Relaxed structures: CaH2PbO2Br2

In CaH2PbO2Br2, one O atom in 8 (3-fold site) was replaced by N, F or S. All runs used one cell of 32 atoms, in which the atoms and the lattice relaxed.

CaH2PbO2Br2 (Cm), relaxed in PBEsol:
{"group": "Cm", "cell": {"a": 11.348, "b": 3.889, "c": 7.282, "beta": 117.99}, "sites": [["Br", "2a", 0.2637, 0, 0.9391], ["Br", "2a", 0.4136, 0, 0.6066], ["Ca", "2a", 0.4934, 0.5, 0.9974], ["H", "2a", 0.1909, 0.5, 0.1222], ["H", "2a", 0.4471, 0.5, 0.3701], ["O", "2a", 0.0184, 0, 0.3304], ["O", "2a", 0.1113, 0.5, 0.1423], ["Pb", "2a", 0.1487, 0.5, 0.4932]]}

CaH2PbO2Br2 (Cm), relaxed in r2SCAN+rVV10:
{"group": "Cm", "cell": {"a": 11.381, "b": 3.916, "c": 7.307, "beta": 118.75}, "sites": [["Br", "2a", 0.2662, 0, 0.9472], ["Br", "2a", 0.4115, 0, 0.6045], ["Ca", "2a", 0.4955, 0.5, 0.9942], ["H", "2a", 0.1937, 0.5, 0.1331], ["H", "2a", 0.443, 0.5, 0.3549], ["O", "2a", 0.0182, 0, 0.3279], ["O", "2a", 0.1132, 0.5, 0.1466], ["Pb", "2a", 0.1459, 0.5, 0.4927]]}

CaH2PbO2Br2 (Cm), relaxed in PBE0:
{"group": "Cm", "cell": {"a": 11.565, "b": 3.942, "c": 7.397, "beta": 117.63}, "sites": [["Br", "2a", 0.2673, 0, 0.9436], ["Br", "2a", 0.4154, 0, 0.6096], ["Ca", "2a", 0.4924, 0.5, 0.9981], ["H", "2a", 0.1859, 0.5, 0.124], ["H", "2a", 0.45, 0.5, 0.3645], ["O", "2a", 0.0217, 0, 0.3324], ["O", "2a", 0.1087, 0.5, 0.1426], ["Pb", "2a", 0.1456, 0.5, 0.4863]]}

CaH2PbO2Br2 (Cm), relaxed in HSE06:
{"group": "Cm", "cell": {"a": 11.575, "b": 3.944, "c": 7.403, "beta": 117.57}, "sites": [["Br", "2a", 0.0844, 0.5, 0.3903], ["Br", "2a", 0.2325, 0.5, 0.0564], ["Ca", "2a", 0.0078, 0, 0.0018], ["H", "2a", 0.0496, 0, 0.6349], ["H", "2a", 0.3145, 0, 0.8763], ["O", "2a", 0.3916, 0, 0.8577], ["O", "2a", 0.4781, 0.5, 0.6675], ["Pb", "2a", 0.3545, 0, 0.514]]}

N substituting for O (3-fold site) in CaH2PbO2Br2 (Cm), 1 in 8, spin-polarized, relaxed in r2SCAN:
32
Lattice="0 -7.9063 0 3.5479 3.9531 -6.4333 8.0034 3.9531 6.4733" pbc="T T T"
Ca 3.554 0 -6.366
Ca 3.578 3.953 -6.353
Br 3.115 -1.978 -3.861
Br 3.115 1.978 -3.861
Pb 5.8 0 -3.179
Pb 5.955 3.953 -3.068
H 1.872 -3.953 -2.257
H 7.736 -1.848 -2.329
H 1.874 0 -2.256
H 7.736 1.848 -2.329
O 6.792 -1.913 -2.137
O 6.792 1.913 -2.137
H 3.954 -3.953 -1.097
N 4.969 -3.953 -0.981
O 5.002 0 -0.933
H 4.041 0 -0.824
H 9.811 1.986 -0.784
H 9.811 5.92 -0.784
Ca 5.867 -1.943 0.013
Ca 5.867 1.943 0.013
Br 8.276 0 0.41
Br 8.306 3.953 0.352
Br 2.453 -5.984 0.451
Br 2.453 -1.923 0.451
Br 5.372 -3.953 2.42
Br 5.362 0 2.556
Pb 8.07 -1.981 3.344
Pb 8.07 1.981 3.344
O 8.927 0 4.395
O 8.927 3.953 4.387
O 7.227 -1.984 5.564
O 7.227 1.984 5.564

N substituting for O (3-fold site) in CaH2PbO2Br2 (Cm), 1 in 8, spin-polarized, relaxed in PBEsol:
32
Lattice="0 -7.7984 0 3.4871 3.8992 -6.3638 7.901 3.8992 6.4224" pbc="T T T"
Ca 3.517 0 -6.305
Ca 3.527 3.899 -6.295
Br 3.067 -1.951 -3.82
Br 3.067 1.951 -3.82
Pb 5.684 0 -3.148
Pb 5.816 3.899 -3.02
H 7.649 -1.821 -2.371
H 7.649 1.821 -2.371
H 1.883 -3.899 -2.315
H 1.875 0 -2.313
O 6.711 -1.894 -2.106
O 6.711 1.894 -2.106
H 3.863 -3.899 -1.087
N 4.89 -3.899 -0.978
O 4.912 0 -0.896
H 3.941 0 -0.761
H 9.635 1.965 -0.714
H 9.635 5.833 -0.714
Ca 5.778 -1.934 0.019
Ca 5.778 1.934 0.019
Br 8.196 3.899 0.426
Br 2.448 -5.907 0.509
Br 2.448 -1.892 0.509
Br 8.176 0 0.462
Br 5.302 -3.899 2.441
Br 5.295 0 2.543
Pb 7.935 -1.951 3.295
Pb 7.935 1.951 3.295
O 8.839 0 4.361
O 8.828 3.899 4.352
O 7.121 -1.952 5.534
O 7.121 1.952 5.534

N substituting for O (3-fold site) in CaH2PbO2Br2 (Cm), 1 in 8, spin-polarized, relaxed in PBE0:
32
Lattice="0 -7.9092 0 3.5425 3.9546 -6.4617 8.1485 3.9546 6.5885" pbc="T T T"
Ca 3.57 0 -6.396
Ca 3.599 3.955 -6.384
Br 3.088 -1.977 -3.873
Br 3.088 1.977 -3.873
Pb 5.82 0 -3.148
Pb 6.017 3.955 -3.06
H 7.784 -1.833 -2.359
H 7.784 1.833 -2.359
H 1.846 -3.955 -2.293
H 1.847 0 -2.297
O 6.85 -1.903 -2.138
O 6.85 1.903 -2.138
H 4.045 -3.955 -0.989
N 5.065 -3.955 -0.92
O 5.084 0 -0.881
H 4.129 0 -0.746
H 9.955 1.987 -0.683
H 9.955 5.922 -0.683
Ca 6.001 -1.94 0.039
Ca 6.001 1.94 0.039
Br 8.401 3.955 0.422
Br 2.438 -5.982 0.496
Br 2.438 -1.927 0.496
Br 8.364 0 0.496
Br 5.432 -3.955 2.43
Br 5.417 0 2.595
Pb 8.186 -1.981 3.457
Pb 8.186 1.981 3.457
O 9.05 0 4.484
O 9.05 3.955 4.476
O 7.372 -1.986 5.683
O 7.372 1.986 5.683

N substituting for O (3-fold site) in CaH2PbO2Br2 (Cm), 1 in 8, spin-polarized, relaxed in HSE06:
32
Lattice="0 -7.9119 0 3.5435 3.9559 -6.465 8.1693 3.9559 6.6021" pbc="T T T"
Ca 3.571 0 -6.398
Ca 3.602 3.956 -6.385
Br 3.085 -1.977 -3.874
Br 3.085 1.977 -3.874
Pb 5.823 0 -3.145
Pb 6.03 3.956 -3.056
H 7.794 -1.828 -2.364
H 7.794 1.828 -2.364
H 1.843 -3.956 -2.293
H 1.844 0 -2.3
O 6.861 -1.901 -2.139
O 6.861 1.901 -2.139
H 4.062 -3.956 -0.986
N 5.082 -3.956 -0.918
O 5.096 0 -0.874
H 4.141 0 -0.738
H 9.976 1.987 -0.672
H 9.976 5.925 -0.672
Ca 6.02 -1.941 0.042
Ca 6.02 1.941 0.042
Br 8.416 3.956 0.427
Br 2.435 -5.984 0.501
Br 2.435 -1.928 0.501
Br 8.376 0 0.505
Br 5.443 -3.956 2.43
Br 5.427 0 2.601
Pb 8.204 -1.982 3.471
Pb 8.204 1.982 3.471
O 9.068 0 4.497
O 9.069 3.956 4.489
O 7.392 -1.987 5.699
O 7.392 1.987 5.699

F substituting for O (3-fold site) in CaH2PbO2Br2 (Cm), 1 in 8, relaxed in r2SCAN:
32
Lattice="0.0607 -7.8745 -0.018 3.5889 3.8956 -6.3094 8.4035 3.8896 6.4997" pbc="T T T"
Br 3.316 -1.962 -3.899
Br 3.25 1.945 -3.895
Pb 6.205 3.867 -3.463
Pb 6.071 -0.043 -2.978
H 2.02 -3.873 -2.338
H 7.862 2.04 -2.213
H 1.788 0.081 -2.009
O 6.911 2.019 -2.034
H 7.683 -2.165 -1.925
O 6.717 -2.143 -1.927
H 10.254 2.21 -0.772
H 10.241 5.556 -0.791
O 5.301 0.046 -0.72
H 4.339 0.135 -0.66
F 5.024 -4.231 -0.635
H 4.131 -4.602 -0.382
Ca 0.22 -3.882 0.036
Br 2.69 -5.792 0.227
Ca 5.905 -1.997 0.231
Ca 11.673 -0.043 0.193
Ca 6.411 1.841 0.238
Br 2.785 -1.976 0.31
Br 8.639 -0.085 0.294
Br 8.468 3.96 0.384
Br 5.609 -4.014 2.562
Br 5.777 -0.046 2.644
Pb 8.552 -1.945 3.332
Pb 8.564 1.959 3.36
O 9.48 0.009 4.365
O 9.229 3.933 4.547
O 7.617 -1.853 5.542
O 7.6 1.852 5.531

F substituting for O (3-fold site) in CaH2PbO2Br2 (Cm), 1 in 8, relaxed in PBEsol:
32
Lattice="0.065 -7.8002 -0.018 3.5269 3.8562 -6.2372 8.2683 3.8474 6.4292" pbc="T T T"
Br 3.284 -1.975 -3.829
Br 3.214 1.916 -3.812
Pb 6.063 3.825 -3.421
Pb 5.963 -0.044 -2.974
H 2.011 -3.85 -2.37
H 7.765 2.026 -2.233
H 1.796 0.096 -2.086
O 6.812 2.001 -2.007
O 6.637 -2.125 -1.908
H 7.614 -2.143 -1.949
O 5.201 0.045 -0.705
H 10.043 2.171 -0.705
H 10.036 5.484 -0.739
F 4.942 -4.17 -0.625
H 4.227 0.123 -0.626
H 4.038 -4.567 -0.347
Ca 0.214 -3.851 0.03
Ca 5.837 -1.966 0.228
Ca 11.527 -0.061 0.184
Ca 6.305 1.827 0.234
Br 2.662 -5.745 0.262
Br 2.727 -1.934 0.333
Br 8.494 -0.107 0.345
Br 8.378 3.913 0.407
Br 5.549 -3.958 2.548
Br 5.631 -0.022 2.621
Pb 8.377 -1.938 3.267
Pb 8.409 1.923 3.291
O 9.335 -0.013 4.316
O 9.096 3.896 4.468
O 7.48 -1.857 5.501
O 7.469 1.831 5.484

F substituting for O (3-fold site) in CaH2PbO2Br2 (Cm), 1 in 8, relaxed in HSE06:
32
Lattice="0.004 -7.8363 -0.0539 3.6312 3.8739 -6.2623 8.9021 3.9642 6.7377" pbc="T T T"
Br 3.172 -1.729 -3.937
Br 3.374 2.113 -3.876
Pb 6.556 3.812 -3.392
Pb 6.16 -0.073 -2.806
H 2.022 -3.573 -2.408
H 1.803 0.012 -2.099
H 8.142 1.847 -2.123
O 7.202 1.888 -1.912
O 6.804 -2.131 -1.78
H 7.766 -2.146 -1.727
H 10.855 2.371 -0.648
F 5.093 -4.462 -0.539
O 5.49 0.037 -0.512
H 4.546 0.205 -0.411
H 10.728 5.806 -0.419
H 4.201 -4.797 -0.322
Ca 0.266 -3.751 0
Br 2.565 -5.857 0.258
Ca 5.914 -2.122 0.361
Br 2.912 -2.045 0.388
Ca 12.256 0.205 0.436
Ca 6.771 1.758 0.372
Br 9.249 0.216 0.534
Br 8.539 4.162 0.641
Br 5.579 -4.261 2.618
Br 6.338 -0.339 2.771
Pb 9.159 -1.684 3.468
Pb 8.901 2.155 3.592
O 9.989 0.305 4.549
O 9.747 4 4.724
O 8.18 -1.608 5.674
O 8.054 2.035 5.791

S substituting for O (3-fold site) in CaH2PbO2Br2 (Cm), 1 in 8, relaxed in r2SCAN:
32
Lattice="0 -7.8973 0 3.6459 3.9486 -6.5511 8.2309 3.9486 6.588" pbc="T T T"
Ca 3.679 0 -6.48
Br 3.16 -1.951 -3.962
Br 3.16 1.951 -3.962
Pb 6.176 3.949 -3.439
Pb 5.94 0 -3.166
H 7.911 -1.833 -2.462
H 7.911 1.833 -2.462
H 1.915 -3.949 -2.311
O 6.983 -1.941 -2.209
H 1.873 0 -2.188
O 6.983 1.941 -2.209
S 4.904 -3.949 -0.992
O 5.28 0 -0.881
H 10.111 2.031 -0.902
H 10.111 5.867 -0.902
H 3.576 -3.949 -0.847
H 4.324 0 -0.73
Ca 6.322 -1.853 0.06
Ca 11.821 0 0.102
Ca 6.322 1.853 0.06
Br 8.501 3.949 0.343
Br 2.34 -5.998 0.439
Br 2.34 -1.899 0.439
Br 8.633 0 0.368
Br 5.648 0 2.505
Br 5.636 -3.949 2.677
Pb 8.334 -1.98 3.448
Pb 8.334 1.98 3.448
O 9.203 0 4.49
O 9.143 3.949 4.5
O 7.43 -1.943 5.631
O 7.43 1.943 5.631

S substituting for O (3-fold site) in CaH2PbO2Br2 (Cm), 1 in 8, relaxed in PBEsol:
32
Lattice="0 -7.813 0 3.5761 3.9065 -6.4999 8.0614 3.9065 6.5299" pbc="T T T"
Ca 3.62 0 -6.45
Br 3.12 -1.931 -3.936
Br 3.12 1.931 -3.936
Pb 6.015 3.907 -3.429
Pb 5.787 0 -3.164
H 7.776 -1.801 -2.487
H 7.776 1.801 -2.487
H 1.934 -3.907 -2.338
H 1.889 0 -2.27
O 6.848 -1.927 -2.19
O 6.848 1.927 -2.19
S 4.78 -3.907 -0.98
O 5.139 0 -0.869
H 9.868 2.007 -0.867
H 9.868 5.806 -0.867
H 3.449 -3.907 -0.726
H 4.174 0 -0.694
Ca 6.182 -1.832 0.045
Ca 6.182 1.832 0.045
Ca 11.609 0 0.066
Br 8.479 0 0.414
Br 8.353 3.907 0.398
Br 2.332 -5.937 0.465
Br 2.332 -1.876 0.465
Br 5.529 0 2.484
Br 5.502 -3.907 2.657
Pb 8.146 -1.954 3.38
Pb 8.146 1.954 3.38
O 9.048 0 4.441
O 8.988 3.907 4.438
O 7.269 -1.924 5.583
O 7.269 1.924 5.583

S substituting for O (3-fold site) in CaH2PbO2Br2 (Cm), 1 in 8, relaxed in r2SCAN+rVV10:
32
Lattice="0 -7.8584 0 3.6231 3.9292 -6.505 8.0519 3.9292 6.4708" pbc="T T T"
Ca 3.651 0 -6.439
Br 3.166 -1.942 -3.937
Br 3.166 1.942 -3.937
Pb 6.057 3.929 -3.443
Pb 5.884 0 -3.185
H 7.816 -1.863 -2.441
H 7.816 1.863 -2.441
H 1.94 -3.929 -2.303
O 6.882 -1.948 -2.198
H 1.894 0 -2.167
O 6.882 1.948 -2.198
S 4.783 -3.929 -1.022
H 9.913 2.027 -0.985
H 9.913 5.832 -0.985
H 3.457 -3.929 -0.857
O 5.166 0 -0.913
H 4.207 0 -0.777
Ca 6.174 -1.847 0.048
Ca 11.613 0 0.021
Ca 6.174 1.847 0.048
Br 8.493 0 0.324
Br 8.376 3.929 0.311
Br 2.337 -5.978 0.409
Br 2.337 -1.88 0.409
Br 5.537 0 2.482
Br 5.508 -3.929 2.614
Pb 8.18 -1.968 3.333
Pb 8.18 1.968 3.333
O 9.049 0 4.385
O 8.983 3.929 4.394
O 7.256 -1.933 5.505
O 7.256 1.933 5.505

S substituting for O (3-fold site) in CaH2PbO2Br2 (Cm), 1 in 8, relaxed in PBE0:
32
Lattice="0 -7.906 0 3.6508 3.953 -6.5606 8.4012 3.953 6.6861" pbc="T T T"
Ca 3.615 -3.953 -6.488
Ca 3.702 0 -6.49
Br 3.134 -1.953 -3.968
Br 3.134 1.953 -3.968
Pb 6.286 3.953 -3.408
Pb 5.945 0 -3.123
H 7.977 -1.781 -2.475
H 7.977 1.781 -2.475
H 1.884 -3.953 -2.328
O 7.057 -1.91 -2.211
H 1.849 0 -2.225
O 7.057 1.91 -2.211
S 5.015 -3.953 -0.943
H 3.685 -3.953 -0.813
O 5.368 0 -0.832
H 10.289 2.029 -0.781
H 10.289 5.877 -0.781
H 4.422 0 -0.651
Ca 6.456 -1.85 0.078
Ca 6.456 1.85 0.078
Br 8.753 0 0.448
Br 8.604 3.953 0.372
Br 2.344 -5.996 0.491
Br 2.344 -1.91 0.491
Br 5.751 0 2.53
Br 5.78 -3.953 2.741
Pb 8.469 -1.985 3.552
Pb 8.469 1.985 3.552
O 9.346 0 4.575
O 9.295 3.953 4.587
O 7.601 -1.949 5.744
O 7.601 1.949 5.744

S substituting for O (3-fold site) in CaH2PbO2Br2 (Cm), 1 in 8, relaxed in HSE06 (doubtful: it relaxed to a cell whose proportions differ from the given one's by over 8%):
32
Lattice="0 -7.8246 0 3.7908 3.9123 -6.4002 8.9231 3.9123 6.6395" pbc="T T T"
Ca 3.798 0 -6.273
Ca 3.732 -3.912 -6.241
Br 3.089 -1.926 -3.877
Br 3.089 1.926 -3.877
Pb 6.999 3.912 -3.346
Pb 5.972 0 -2.923
H 8.311 -1.426 -2.403
H 8.311 1.426 -2.403
H 1.869 -3.912 -2.244
O 7.412 -1.696 -2.168
O 7.412 1.696 -2.168
H 1.851 0 -2.134
H 4.074 -3.912 -1.037
S 5.412 -3.912 -1.024
O 5.636 0 -0.6
H 10.909 1.998 -0.648
H 10.909 5.826 -0.648
H 4.705 0 -0.354
Ca 6.885 -1.844 0.149
Ca 6.885 1.844 0.149
Br 9.026 3.912 0.183
Br 9.193 0 0.468
Br 2.371 -5.915 0.616
Br 2.371 -1.91 0.616
Br 6.3 -3.912 2.622
Br 6.278 0 2.641
Pb 8.979 -1.97 3.559
Pb 8.979 1.97 3.559
O 9.851 0 4.604
O 9.82 3.912 4.639
O 8.082 -1.939 5.739
O 8.082 1.939 5.739
